Relaxed structures: PdAu2InBi

In PdAu2InBi, every Pd atom was replaced by Ni, Sn or Pt. Each began in the structure of PdAu2InBi, and the atoms and the lattice relaxed within its symmetry.

PdAu2InBi (P3m1), unstable to distortion according to a learned potential, relaxed in PBEsol:
{"group": "P3m1", "cell": {"a": 4.517, "c": 13.491}, "sites": [["Au", "1a", 0, 0, 0.3272], ["Au", "1b", "1/3", "2/3", 0.3788], ["Au", "1c", "2/3", "1/3", 0.2279], ["Au", "1c", "2/3", "1/3", 0.628], ["Bi", "1a", 0, 0, 0.9211], ["Bi", "1b", "1/3", "2/3", 0.0929], ["In", "1a", 0, 0, 0.5381], ["In", "1c", "2/3", "1/3", 0.8218], ["Pd", "1a", 0, 0, 0.13], ["Pd", "1c", "2/3", "1/3", 0.4342]]}

PdAu2InBi (P3m1), unstable to distortion according to a learned potential, relaxed in r2SCAN+rVV10:
{"group": "P3m1", "cell": {"a": 4.535, "c": 13.466}, "sites": [["Au", "1a", 0, 0, 0.3271], ["Au", "1b", "1/3", "2/3", 0.3833], ["Au", "1c", "2/3", "1/3", 0.2262], ["Au", "1c", "2/3", "1/3", 0.6281], ["Bi", "1a", 0, 0, 0.9177], ["Bi", "1b", "1/3", "2/3", 0.0936], ["In", "1a", 0, 0, 0.5399], ["In", "1c", "2/3", "1/3", 0.8222], ["Pd", "1a", 0, 0, 0.1283], ["Pd", "1c", "2/3", "1/3", 0.4336]]}

PdAu2InBi (P3m1), unstable to distortion according to a learned potential, relaxed in HSE06:
{"group": "P3m1", "cell": {"a": 4.571, "c": 13.62}, "sites": [["Au", "1a", 0, 0, 0.3202], ["Au", "1b", "1/3", "2/3", 0.3759], ["Au", "1c", "2/3", "1/3", 0.2298], ["Au", "1c", "2/3", "1/3", 0.6329], ["Bi", "1a", 0, 0, 0.9175], ["Bi", "1b", "1/3", "2/3", 0.108], ["In", "1a", 0, 0, 0.5287], ["In", "1c", "2/3", "1/3", 0.8273], ["Pd", "1a", 0, 0, 0.1202], ["Pd", "1c", "2/3", "1/3", 0.4394]]}

PdAu2InBi (P3m1), unstable to distortion according to a learned potential, relaxed in HISS:
{"group": "P3m1", "cell": {"a": 4.581, "c": 13.493}, "sites": [["Au", "1a", 0, 0, 0.3185], ["Au", "1b", "1/3", "2/3", 0.376], ["Au", "1c", "2/3", "1/3", 0.2294], ["Au", "1c", "2/3", "1/3", 0.6333], ["Bi", "1a", 0, 0, 0.9121], ["Bi", "1b", "1/3", "2/3", 0.1201], ["In", "1a", 0, 0, 0.5282], ["In", "1c", "2/3", "1/3", 0.8293], ["Pd", "1a", 0, 0, 0.1143], ["Pd", "1c", "2/3", "1/3", 0.4387]]}

NiAu2InBi (P3m1), unstable to distortion according to a learned potential, relaxed in PBEsol:
{"group": "P3m1", "cell": {"a": 4.409, "c": 13.186}, "sites": [["Au", "1a", 0, 0, 0.3227], ["Au", "1b", "1/3", "2/3", 0.4095], ["Au", "1c", "2/3", "1/3", 0.224], ["Au", "1c", "2/3", "1/3", 0.6138], ["Bi", "1a", 0, 0, 0.9262], ["Bi", "1b", "1/3", "2/3", 0.1068], ["In", "1a", 0, 0, 0.5361], ["In", "1c", "2/3", "1/3", 0.8122], ["Ni", "1a", 0, 0, 0.1271], ["Ni", "1c", "2/3", "1/3", 0.4216]]}

NiAu2InBi (P3m1), unstable to distortion according to a learned potential, relaxed in r2SCAN+rVV10:
{"group": "P3m1", "cell": {"a": 4.428, "c": 13.117}, "sites": [["Au", "1a", 0, 0, 0.3233], ["Au", "1b", "1/3", "2/3", 0.414], ["Au", "1c", "2/3", "1/3", 0.2223], ["Au", "1c", "2/3", "1/3", 0.6138], ["Bi", "1a", 0, 0, 0.923], ["Bi", "1b", "1/3", "2/3", 0.1061], ["In", "1a", 0, 0, 0.5385], ["In", "1c", "2/3", "1/3", 0.8134], ["Ni", "1a", 0, 0, 0.1255], ["Ni", "1c", "2/3", "1/3", 0.4201]]}

NiAu2InBi (P3m1), unstable to distortion according to a learned potential, relaxed in HSE06:
{"group": "P3m1", "cell": {"a": 4.456, "c": 13.217}, "sites": [["Au", "1a", 0, 0, 0.3205], ["Au", "1b", "1/3", "2/3", 0.4085], ["Au", "1c", "2/3", "1/3", 0.224], ["Au", "1c", "2/3", "1/3", 0.6159], ["Bi", "1a", 0, 0, 0.9248], ["Bi", "1b", "1/3", "2/3", 0.1117], ["In", "1a", 0, 0, 0.5337], ["In", "1c", "2/3", "1/3", 0.8159], ["Ni", "1a", 0, 0, 0.1216], ["Ni", "1c", "2/3", "1/3", 0.4234]]}

NiAu2InBi (P3m1), unstable to distortion according to a learned potential, relaxed in HISS:
{"group": "P3m1", "cell": {"a": 4.447, "c": 13.119}, "sites": [["Au", "1a", 0, 0, 0.3202], ["Au", "1b", "1/3", "2/3", 0.4108], ["Au", "1c", "2/3", "1/3", 0.2231], ["Au", "1c", "2/3", "1/3", 0.6165], ["Bi", "1a", 0, 0, 0.9227], ["Bi", "1b", "1/3", "2/3", 0.1128], ["In", "1a", 0, 0, 0.5337], ["In", "1c", "2/3", "1/3", 0.8173], ["Ni", "1a", 0, 0, 0.1195], ["Ni", "1c", "2/3", "1/3", 0.4234]]}

SnAu2InBi (P3m1), unstable to distortion according to a learned potential, relaxed in PBEsol:
{"group": "P3m1", "cell": {"a": 4.609, "c": 14.89}, "sites": [["Au", "1a", 0, 0, 0.3649], ["Au", "1b", "1/3", "2/3", 0.3884], ["Au", "1c", "2/3", "1/3", 0.1236], ["Au", "1c", "2/3", "1/3", 0.6157], ["Bi", "1a", 0, 0, 0.891], ["Bi", "1b", "1/3", "2/3", 0.0398], ["In", "1a", 0, 0, 0.6554], ["In", "1c", "2/3", "1/3", 0.7988], ["Sn", "1a", 0, 0, 0.1845], ["Sn", "1c", "2/3", "1/3", 0.4379]]}

SnAu2InBi (P3m1), unstable to distortion according to a learned potential, relaxed in r2SCAN+rVV10:
{"group": "P3m1", "cell": {"a": 4.611, "c": 14.957}, "sites": [["Au", "1a", 0, 0, 0.365], ["Au", "1b", "1/3", "2/3", 0.3898], ["Au", "1c", "2/3", "1/3", 0.1253], ["Au", "1c", "2/3", "1/3", 0.6155], ["Bi", "1a", 0, 0, 0.8881], ["Bi", "1b", "1/3", "2/3", 0.0416], ["In", "1a", 0, 0, 0.6526], ["In", "1c", "2/3", "1/3", 0.7979], ["Sn", "1a", 0, 0, 0.1858], ["Sn", "1c", "2/3", "1/3", 0.4384]]}

SnAu2InBi (P3m1), unstable to distortion according to a learned potential, relaxed in HSE06:
{"group": "P3m1", "cell": {"a": 4.645, "c": 15.109}, "sites": [["Au", "1a", 0, 0, 0.365], ["Au", "1b", "1/3", "2/3", 0.3908], ["Au", "1c", "2/3", "1/3", 0.1217], ["Au", "1c", "2/3", "1/3", 0.6146], ["Bi", "1a", 0, 0, 0.8862], ["Bi", "1b", "1/3", "2/3", 0.0434], ["In", "1a", 0, 0, 0.6581], ["In", "1c", "2/3", "1/3", 0.7978], ["Sn", "1a", 0, 0, 0.1847], ["Sn", "1c", "2/3", "1/3", 0.4376]]}

SnAu2InBi (P3m1), unstable to distortion according to a learned potential, relaxed in HISS:
{"group": "P3m1", "cell": {"a": 4.611, "c": 15.223}, "sites": [["Au", "1a", 0, 0, 0.3624], ["Au", "1b", "1/3", "2/3", 0.3934], ["Au", "1c", "2/3", "1/3", 0.1211], ["Au", "1c", "2/3", "1/3", 0.6147], ["Bi", "1a", 0, 0, 0.8825], ["Bi", "1b", "1/3", "2/3", 0.0446], ["In", "1a", 0, 0, 0.6608], ["In", "1c", "2/3", "1/3", 0.7961], ["Sn", "1a", 0, 0, 0.1845], ["Sn", "1c", "2/3", "1/3", 0.4398]]}

PtAu2InBi (P3m1), unstable to distortion according to a learned potential, relaxed in PBEsol:
{"group": "P3m1", "cell": {"a": 4.49, "c": 13.746}, "sites": [["Au", "1a", 0, 0, 0.3246], ["Au", "1b", "1/3", "2/3", 0.3778], ["Au", "1c", "2/3", "1/3", 0.2322], ["Au", "1c", "2/3", "1/3", 0.6325], ["Bi", "1a", 0, 0, 0.9218], ["Bi", "1b", "1/3", "2/3", 0.0828], ["In", "1a", 0, 0, 0.5327], ["In", "1c", "2/3", "1/3", 0.822], ["Pt", "1a", 0, 0, 0.1313], ["Pt", "1c", "2/3", "1/3", 0.4423]]}

PtAu2InBi (P3m1), unstable to distortion according to a learned potential, relaxed in r2SCAN+rVV10:
{"group": "P3m1", "cell": {"a": 4.486, "c": 13.864}, "sites": [["Au", "1a", 0, 0, 0.3221], ["Au", "1b", "1/3", "2/3", 0.3784], ["Au", "1c", "2/3", "1/3", 0.2326], ["Au", "1c", "2/3", "1/3", 0.6351], ["Bi", "1a", 0, 0, 0.9204], ["Bi", "1b", "1/3", "2/3", 0.0825], ["In", "1a", 0, 0, 0.5306], ["In", "1c", "2/3", "1/3", 0.8227], ["Pt", "1a", 0, 0, 0.1293], ["Pt", "1c", "2/3", "1/3", 0.4464]]}

PtAu2InBi (P3m1), unstable to distortion according to a learned potential, relaxed in HSE06:
{"group": "P3m1", "cell": {"a": 4.521, "c": 13.992}, "sites": [["Au", "1a", 0, 0, 0.3166], ["Au", "1b", "1/3", "2/3", 0.3765], ["Au", "1c", "2/3", "1/3", 0.2335], ["Au", "1c", "2/3", "1/3", 0.6385], ["Bi", "1a", 0, 0, 0.9221], ["Bi", "1b", "1/3", "2/3", 0.092], ["In", "1a", 0, 0, 0.5209], ["In", "1c", "2/3", "1/3", 0.8265], ["Pt", "1a", 0, 0, 0.1234], ["Pt", "1c", "2/3", "1/3", 0.45]]}

PtAu2InBi (P3m1), unstable to distortion according to a learned potential, relaxed in HISS:
{"group": "P3m1", "cell": {"a": 4.515, "c": 13.949}, "sites": [["Au", "1a", 0, 0, 0.314], ["Au", "1b", "1/3", "2/3", 0.3771], ["Au", "1c", "2/3", "1/3", 0.2342], ["Au", "1c", "2/3", "1/3", 0.6393], ["Bi", "1a", 0, 0, 0.9194], ["Bi", "1b", "1/3", "2/3", 0.1019], ["In", "1a", 0, 0, 0.5189], ["In", "1c", "2/3", "1/3", 0.8272], ["Pt", "1a", 0, 0, 0.1175], ["Pt", "1c", "2/3", "1/3", 0.4504]]}

NiAu2InBi (P3m1), held on the lattice of PdAu2InBi, relaxed in r2SCAN:
{"group": "P3m1", "cell": {"a": 4.568, "c": 13.52}, "sites": [["Au", "1a", 0, 0, 0.3227], ["Au", "1b", "1/3", "2/3", 0.4058], ["Au", "1c", "2/3", "1/3", 0.2263], ["Au", "1c", "2/3", "1/3", 0.6107], ["Bi", "1a", 0, 0, 0.9266], ["Bi", "1b", "1/3", "2/3", 0.1159], ["In", "1a", 0, 0, 0.5331], ["In", "1c", "2/3", "1/3", 0.8119], ["Ni", "1a", 0, 0, 0.1264], ["Ni", "1c", "2/3", "1/3", 0.4206]]}

NiAu2InBi (P3m1), held on the lattice of PdAu2InBi, relaxed in PBEsol:
{"group": "P3m1", "cell": {"a": 4.518, "c": 13.488}, "sites": [["Au", "1a", 0, 0, 0.3222], ["Au", "1b", "1/3", "2/3", 0.4017], ["Au", "1c", "2/3", "1/3", 0.2276], ["Au", "1c", "2/3", "1/3", 0.6105], ["Bi", "1a", 0, 0, 0.9306], ["Bi", "1b", "1/3", "2/3", 0.116], ["In", "1a", 0, 0, 0.5311], ["In", "1c", "2/3", "1/3", 0.8105], ["Ni", "1a", 0, 0, 0.1282], ["Ni", "1c", "2/3", "1/3", 0.4215]]}

NiAu2InBi (P3m1), held on the lattice of PdAu2InBi, relaxed in r2SCAN+rVV10:
{"group": "P3m1", "cell": {"a": 4.536, "c": 13.462}, "sites": [["Au", "1a", 0, 0, 0.3227], ["Au", "1b", "1/3", "2/3", 0.4062], ["Au", "1c", "2/3", "1/3", 0.2263], ["Au", "1c", "2/3", "1/3", 0.6107], ["Bi", "1a", 0, 0, 0.9269], ["Bi", "1b", "1/3", "2/3", 0.1151], ["In", "1a", 0, 0, 0.5333], ["In", "1c", "2/3", "1/3", 0.8115], ["Ni", "1a", 0, 0, 0.1267], ["Ni", "1c", "2/3", "1/3", 0.4206]]}

NiAu2InBi (P3m1), held on the lattice of PdAu2InBi, relaxed in HSE06:
{"group": "P3m1", "cell": {"a": 4.576, "c": 13.599}, "sites": [["Au", "1a", 0, 0, 0.3181], ["Au", "1b", "1/3", "2/3", 0.3994], ["Au", "1c", "2/3", "1/3", 0.2294], ["Au", "1c", "2/3", "1/3", 0.6136], ["Bi", "1a", 0, 0, 0.9298], ["Bi", "1b", "1/3", "2/3", 0.1216], ["In", "1a", 0, 0, 0.5256], ["In", "1c", "2/3", "1/3", 0.8148], ["Ni", "1a", 0, 0, 0.1224], ["Ni", "1c", "2/3", "1/3", 0.4254]]}

NiAu2InBi (P3m1), held on the lattice of PdAu2InBi, relaxed in HISS:
{"group": "P3m1", "cell": {"a": 4.582, "c": 13.491}, "sites": [["Au", "1a", 0, 0, 0.3177], ["Au", "1b", "1/3", "2/3", 0.4003], ["Au", "1c", "2/3", "1/3", 0.2283], ["Au", "1c", "2/3", "1/3", 0.615], ["Bi", "1a", 0, 0, 0.927], ["Bi", "1b", "1/3", "2/3", 0.1224], ["In", "1a", 0, 0, 0.5254], ["In", "1c", "2/3", "1/3", 0.8175], ["Ni", "1a", 0, 0, 0.1206], ["Ni", "1c", "2/3", "1/3", 0.4258]]}
